Relaxed structures: WPb2

Biaxial strain was applied to WPb2 in the (0001) plane. Positive strain is tensile. The atoms and the rest of the lattice relaxed, so that the only stress is the imposed one.

WPb2 (P6222), -2% biaxial strain in the (0001) plane, relaxed in PBEsol (VASP):
{"group": "P6_222", "cell": {"a": 5.35, "c": 7.685}, "sites": [["Pb", "6j", 0.1705, 0.341, 0.5], ["W", "3d", 0, 0.5, "1/6"]]}

WPb2 (P6222), -1% biaxial strain in the (0001) plane, relaxed in PBEsol (VASP):
{"group": "P6_222", "cell": {"a": 5.405, "c": 7.618}, "sites": [["Pb", "6j", 0.171, 0.3421, 0.5], ["W", "3d", 0, 0.5, "1/6"]]}

WPb2 (P6222), +1% biaxial strain in the (0001) plane, relaxed in PBEsol (VASP):
{"group": "P6_222", "cell": {"a": 5.514, "c": 7.492}, "sites": [["Pb", "6j", 0.1723, 0.3446, 0.5], ["W", "3d", 0, 0.5, "1/6"]]}

WPb2 (P6222), +2% biaxial strain in the (0001) plane, relaxed in PBEsol (VASP):
{"group": "P6_222", "cell": {"a": 5.569, "c": 7.433}, "sites": [["Pb", "6j", 0.1731, 0.3461, 0.5], ["W", "3d", 0, 0.5, "1/6"]]}

WPb2 (P6222), +2% biaxial strain in the (0001) plane, other dimensions held, relaxed in PBEsol (VASP):
{"group": "P6_222", "cell": {"a": 5.569, "c": 7.554}, "sites": [["Pb", "6j", 0.1727, 0.3455, 0.5], ["W", "3d", 0, 0.5, "1/6"]]}
